Relaxed structures: C10H8Br2Cl2N2Pd

In C10H8Br2Cl2N2Pd, every Cl atom was replaced by F or I. Each began in the structure of C10H8Br2Cl2N2Pd, and the atoms and the lattice relaxed within its symmetry.

C10H8Br2Cl2N2Pd (P-1), relaxed in rVV10:
{"group": "P-1", "cell": {"a": 5.279, "b": 7.105, "c": 9.494, "alpha": 75.05, "beta": 86.58, "gamma": 85.05}, "sites": [["Br", "2i", 0.1827, 0.287, 0.4874], ["C", "2i", 0.2404, 0.7322, 0.828], ["C", "2i", 0.3619, 0.0469, 0.2954], ["C", "2i", 0.3976, 0.2164, 0.3374], ["C", "2i", 0.4039, 0.6687, 0.7266], ["C", "2i", 0.4648, 0.008, 0.8058], ["Cl", "2i", 0.0476, 0.6958, 0.1716], ["H", "2i", 0.0834, 0.6471, 0.8806], ["H", "2i", 0.2079, 0.9545, 0.3413], ["H", "2i", 0.3718, 0.5338, 0.6987], ["H", "2i", 0.4808, 0.1427, 0.8377], ["N", "2i", 0.2673, 0.9012, 0.8649], ["Pd", "1a", 0, 0, 0]]}
